Computed properties of Li2La2GaSi2 (Cmc21)

Li2La2GaSi2 was modelled from Li2La2Ge3 (Cmcm) by replacing 66.7% of the Ge by Si in an ordered pattern, then replacing Ge by Ga.

We optimised the atoms and lattice with plane-wave PBEsol in VASP, keeping the symmetry. For comparison we relaxed it with the machine-learned potential PET-OMat-S.

Computing times, on virtual CPUs of a shared Intel Xeon server
Method | k-points | One run
PBEsol (VASP) | 8×5×8 | 3.6 min on 12 CPUs
PET-OMat-S | n/a | under 1 s on 1 CPU
One run is the wall time to compute the 14-atom cell from scratch, at fixed geometry with those k-points, plus any analysis of its bands, orbitals and charges, which differs between methods.

The density of states is a broadened average over interpolated bands, and can be 20% or more from the value at the Fermi level itself.

The crystal is orthorhombic (Cmc21). Its primitive cell in extended XYZ format, in Å:
14
Lattice="4.4179 0 0 0 0 7.0099 2.2089 -9.5072 0" pbc="T T T"
Li 2.209 -5.942 3.945
Li 4.418 -3.565 0.44
Li 4.418 -3.591 3.074
Li 2.209 -5.916 6.579
Ga 2.209 -8.398 0.531
Ga 4.418 -1.109 4.036
Si 4.418 -1.082 6.478
Si 2.209 -8.426 2.973
Si 2.209 -4.203 1.759
Si 4.418 -5.305 5.263
La 2.209 -1.052 1.72
La 4.418 -8.455 5.224
La 4.418 -6.448 1.77
La 2.209 -3.059 5.275

Property | Method and value
Formation energy (eV/atom) | PBEsol gives −0.588, PET-OMat-S gives −0.578
Volume per atom (Å³) | PBEsol gives 21.03, PET-OMat-S gives 21.72
Bulk modulus (GPa) | PET-OMat-S gives 56
Density of states within 0.4 eV of E_F (states/eV per atom) | PBEsol gives 0.46

It has no band gap in PBEsol.

At 0 K, PET-OMat-S finds no imaginary vibration in a supercell of 28 atoms.